Sc2Nb2CN3 (R-3m)

The starting structure is that of Zr4CN3 (R-3m), with Zr replaced by equal parts of Sc and Nb in one ordered arrangement.

Method
PBEsol: plane-wave DFT (Quantum ESPRESSO), gave the structure
PET-MAD-S 1.6: machine-learned potential, relaxed for itself

Computing times, on virtual CPUs of a shared server
Method | k-points | One run
PBEsol (Quantum ESPRESSO) | 14×14×14 | 7.8 min on 8 CPUs
PET-MAD-S 1.6 | n/a | under 1 s on 1 CPU
One run is the wall time to compute the 8-atom cell from scratch, at fixed geometry with those k-points, plus any analysis of its bands, orbitals and charges, which differs between methods.

A machine-learned potential finds that this structure, once disturbed, distorts and gains at least 6 meV per atom. The density of states is a broadened average over interpolated bands, and can be 20% or more from the value at the Fermi level itself. The formation energy's elemental references include diamond-cubic C.

Structure
data_Sc2Nb2CN3
_symmetry_space_group_name_H-M 'R-3m'
_symmetry_Int_Tables_number 166
_cell_length_a 3.152
_cell_length_b 3.152
_cell_length_c 30.837
_cell_angle_alpha 90
_cell_angle_beta 90
_cell_angle_gamma 120
loop_
_atom_site_label
_atom_site_fract_x
_atom_site_fract_y
_atom_site_fract_z
C1 0 0 0
N1 0 0 0.2451
N2 0 0 0.5
Sc1 0 0 0.3752
Nb1 0 0 0.1282

Stability
At 0 K, PET-MAD-S 1.6 finds no imaginary vibration in a supercell of 32 atoms.

Properties
Method | Formation energy (eV/atom) | Volume per atom (Å³) | Bulk modulus (GPa) | Density of states at E_F (states/eV per atom)
PBEsol | −1.292 | 11.06 | n/a | 0.33
PET-MAD-S 1.6 | −1.338 | 11.32 | 223 | n/a

It has no band gap in PBEsol.